Relaxed structures: C

Films of C with (111) faces were cut to different thicknesses. Hydrogen caps every broken bond. The in-plane lattice was held at the bulk's, and all atoms relaxed.

The (111) surface of C (Fd-3m), 22.6 Å film, hydrogen-capped, relaxed in r2SCAN (VASP):
24
Lattice="2.5196 0 0 -1.2598 2.1821 0 0 0 36.327" pbc="T T F"
H 0 0 6.532
C 0 0 7.637
C 0 1.455 8.124
C 0 1.455 9.674
C 1.26 0.727 10.188
C 1.26 0.727 11.731
C 0 0 12.246
C 0 0 13.79
C 0 1.455 14.304
C 0 1.455 15.848
C 1.26 0.727 16.362
C 1.26 0.727 17.906
C 0 0 18.421
C 0 0 19.965
C 0 1.455 20.479
C 0 1.455 22.023
C 1.26 0.727 22.537
C 1.26 0.727 24.081
C 0 0 24.596
C 0 0 26.139
C 0 1.455 26.653
C 0 1.455 28.203
C 1.26 0.727 28.69
H 1.26 0.727 29.795
